Relaxed structures: MnSe

In MnSe, one Se atom in 14 was replaced by P, Cl or Sb. All runs used one cell of 28 atoms, in which the atoms and the lattice relaxed.

MnSe (R-3m), spin-polarized, relaxed in PBEsol (GPAW):
{"group": "R-3m", "cell": {"a": 3.758, "c": 9.15}, "sites": [["Mn", "3a", 0, 0, 0], ["Se", "3b", 0, 0, 0.5]]}

Cl substituting for Se in MnSe (R-3m), 1 in 14, spin-polarized, relaxed in PBEsol (GPAW):
{"group": "R-3", "cell": {"a": 9.894, "c": 18.362}, "sites": [["Cl", "3a", 0, 0, 0], ["Mn", "6c", 0, 0, 0.2579], ["Mn", "18f", 0.0457, 0.8085, 0.4179], ["Mn", "18f", 0.0567, 0.8012, 0.912], ["Se", "3b", 0, 0, 0.5], ["Se", "18f", 0.0488, 0.805, 0.6653], ["Se", "18f", 0.0511, 0.8186, 0.1646]]}

Sb substituting for Se in MnSe (R-3m), 1 in 14, spin-polarized, relaxed in PBEsol (GPAW):
{"group": "R-3", "cell": {"a": 9.963, "c": 18.303}, "sites": [["Mn", "6c", 0, 0, 0.2514], ["Mn", "18f", 0.0468, 0.8093, 0.4165], ["Mn", "18f", 0.0503, 0.8045, 0.9147], ["Sb", "3a", 0, 0, 0], ["Se", "3b", 0, 0, 0.5], ["Se", "18f", 0.046, 0.8089, 0.6669], ["Se", "18f", 0.0499, 0.812, 0.1665]]}
